Computed properties of Ba2SbNbTe6 (P-3m1)

This crystal was modelled from Ba2SbNbSe6 (P-3m1; itself made from BaZrSe3 by substitution) by replacing Se by Te.

The geometry is from PBEsol (GPAW, 550 eV cutoff) under symmetry constraints. Values from the machine-learned potential PET-MAD-S 1.6 and r2SCAN (GPAW) follow a separate relaxation.

Computing times, on virtual CPUs of a shared server
Method | k-points | One run
PBEsol (GPAW) | 4×4×4 | 3.3 min on 2 CPUs
r2SCAN (GPAW) | 4×4×4 | 6.1 min on 8 CPUs
HSE06 (VASP) | 2×2×2 | not given
PET-MAD-S 1.6 | n/a | under 1 s on 1 CPU
One run is the wall time to compute the 10-atom cell from scratch, at fixed geometry with those k-points, plus any analysis of its bands, orbitals and charges, which differs between methods.

A machine-learned potential finds that this structure, once disturbed, distorts and gains at least 61 meV per atom.

The crystal is trigonal (P-3m1). Its primitive cell in extended XYZ format, in Å:
10
Lattice="7.5395 0 0 -3.7698 6.5294 0 0 0 6.7997" pbc="T T T"
Te 3.77 4.201 5.216
Te 2.017 1.164 5.216
Te 5.523 1.164 5.216
Te 0 2.329 1.583
Te 1.753 5.365 1.583
Te -1.753 5.365 1.583
Nb 0 0 0
Sb 0 0 3.4
Ba 3.77 2.176 1.706
Ba 0 4.353 5.093

Nb has 2 Sb at 3.40 and 6 Te at 2.82 Å.

At 0 K, PET-MAD-S 1.6 finds it unstable against strain.

Method | Formation energy (eV/atom) | Volume per atom (Å³)
PBEsol | −0.685 | 33.47
PET-MAD-S 1.6 | −0.894 | 36.29
r2SCAN | n/a | 36.99

It has no band gap in PBEsol.